Magnetic moments of DyGd2Co7C2 (P63/mmc)

The starting structure is that of Dy3Ni7B2 (P63/mmc), with the Dy on one of its sites replaced by Gd, B replaced by C, and Ni replaced by Co.

VASP relaxed the atoms and the lattice in PBE+U, with PBE PAW potentials (C, Co, Gd, Dy_3), a 520 eV cutoff, Gaussian smearing of 0.1 eV, U = 6 eV on Gd f and 6×6×2 k-points along the computed cell's own vectors. The spins are collinear and spin–orbit coupling is left out, so no moment has an orbital part. An atom's moment is the part within a sphere round it, so the atoms' moments needn't add up to the cell's. In a test, such moments on V to Ni lay typically 0.2 to 0.4 μB from measured ordered moments. In a test, a search of spin orders like the one below ended with antiparallel spins for three in four known antiferromagnets, and with parallel ones for seven in eight ferromagnets.

Computing times, on virtual CPUs of a shared Intel Xeon server
Method | k-points | Work | Runs | Total CPU time
PBE+U (VASP) | 6×6×2 | 1 cell of 24 atoms, relaxed | 5 | 26 h
A total includes any relaxation, mostly from another method's geometry, and further runs for band edges, spin states, other properties or references, whose cells and meshes can differ.

The 4f electrons of Dy are frozen in the core, as in Dy³⁺, so no computed moment includes theirs. By Hund's rules the free ion has 10 μB, from spin and orbit together, and a crystal's field can lower that. The PBE+U formation energy is against the pure elements, each relaxed by the same method, and has no fitted corrections. In a test on known compounds, such values lay typically 0.05 eV per atom from measured enthalpies, and over 0.18 in one case of ten. It doesn't show whether the crystal is stable against other compounds.

The crystal is hexagonal (P63/mmc). Its 24-atom cell in POSCAR format:
DyGd2Co7C2
1.0
5.0706 0 0
-2.5353 4.3913 0
0 0 13.9942
C Co Gd Dy
4 14 4 2
Direct
0.3333 0.6667 0.75
0.6667 0.3333 0.25
0 0 0.25
0 0 0.75
0.6714 0.8357 0.8438
0.1643 0.8357 0.8438
0 0 0.5
0 0 0
0.1643 0.3286 0.6562
0.8357 0.1643 0.1562
0.3286 0.1643 0.1562
0.6714 0.8357 0.6562
0.1643 0.8357 0.6562
0.8357 0.1643 0.3438
0.3286 0.1643 0.3438
0.8357 0.6714 0.1562
0.8357 0.6714 0.3438
0.1643 0.3286 0.8438
0.6667 0.3333 0.967
0.3333 0.6667 0.467
0.3333 0.6667 0.033
0.6667 0.3333 0.533
0.3333 0.6667 0.25
0.6667 0.3333 0.75

Spin moments in μB, without the 4f electrons of Dy, in the same order of atoms:
PBE+U: 0.00 0.00 0.02 0.02 −0.19 −0.19 −0.88 −0.88 −0.19 −0.19 −0.19 −0.19 −0.19 −0.19 −0.19 −0.19 −0.19 −0.19 6.97 6.97 6.97 6.97 0.08 0.08

Property | Method and value
Net spin moment of the 24-atom cell, without the 4f electrons of Dy | PBE+U gives 25.64 μB
Formation energy | PBE+U gives −0.186 eV/atom
Volume | PBE+U gives 12.98 Å³ per atom

In PBE+U the state given has antiparallel spins that don't cancel, and no gap or one of under 0.1 eV. Its spins started with sizes of 2.5 μB on Co and 7 μB on Gd. The crystal was first relaxed from a start with the spin of Gd opposed to those of the 3d metals, and two other patterns of signs were then tried at that geometry. The first state is the one given. The nearest other had antiparallel spins that cancel, and lay within 1 meV per atom of Co or Gd of it, above or below. So small a difference leaves the true order open. The relaxation kept the symmetry of the atoms and their starting spins. Any distortions of under 0.02 Å were then averaged out.